Trigonal SrLaAl2Si2 from first principles

SrLaAl2Si2 was modelled from CaLaAl2Si2 (P-3m1) by replacing Ca by Sr.

How was it computed?
The geometry is from r2SCAN (our DFT code, 500 eV cutoff) under symmetry constraints. Values from the hybrid HSE06 (our DFT code) follow a separate relaxation.

Computing times, on virtual CPUs of a shared AMD EPYC server
Method | k-points | One run
r2SCAN (our DFT code) | 10×10×4 | 41 s on 1 CPU
LAK (VASP) | 10×10×4 | not given
TM (VASP) | 10×10×4 | not given
HSE06 (our DFT code) | 8×8×3 | 36 s on 2 CPUs
One run is the wall time to compute the 6-atom cell from scratch, at fixed geometry with those k-points, plus any analysis of its bands, orbitals and charges, which differs between methods.

The plasma energy is the unscreened one, from the bands' slopes on the Fermi surface, which was sampled on a fine grid of its own, and not on the k-mesh. It is not the plasmon's energy, which is shifted by transitions between bands. Among metals that have been measured, Drude fits to optical data mostly come within 10% of such values for simple and noble metals. They are up to about 40% lower for transition metals and their compounds, and lower still for strongly correlated ones. The mean over directions is a root mean square. The resistivity is only the part that phonons cause in a perfect, ordered crystal, by the Boltzmann equation with harmonic phonons and no thermal expansion. In tests, half of 74 compounds measured 1.1 to 2 times r2SCAN's value, or 1.2 to 2.1 times PBEsol's, in part from their defects. A quarter measured more, carbides often several times as much, and a few about a third less than was computed. The mean over directions is the inverse of the mean conductivity, and is near a polycrystal's value. HSE06 tends to make a metal's bands too wide and its moments too large, so a GGA is often nearer to measurement.

Where are the atoms?
data_SrLaAl2Si2
_symmetry_space_group_name_H-M 'P-3m1'
_symmetry_Int_Tables_number 164
_cell_length_a 4.231
_cell_length_b 4.231
_cell_length_c 9.292
_cell_angle_alpha 90
_cell_angle_beta 90
_cell_angle_gamma 120
loop_
_atom_site_label
_atom_site_fract_x
_atom_site_fract_y
_atom_site_fract_z
Al1 0.3333 0.6667 0.2585
Si1 0.6667 0.3333 0.2535
Sr1 0 0 0
La1 0 0 0.5

What does the calculation predict?
Property | r2SCAN | HSE06
Formation energy (eV/atom) | −0.579 | −0.562
Volume per atom (Å³) | 24.01 | 23.77
Resistivity from phonons at 300 K (mean over directions), in μΩ cm | 57.7 | n/a
Drude plasma energy (mean over directions), in eV | 3.16 | n/a

It has no band gap in r2SCAN. It has none in HSE06 either.

What is known of its stability?
At 0 K, r2SCAN finds no imaginary vibration in a supercell of 192 atoms, though the machine-learned potential PET-OMAD-S finds it unstable, with imaginary vibration in a supercell of 24 atoms (down to 27i cm⁻¹).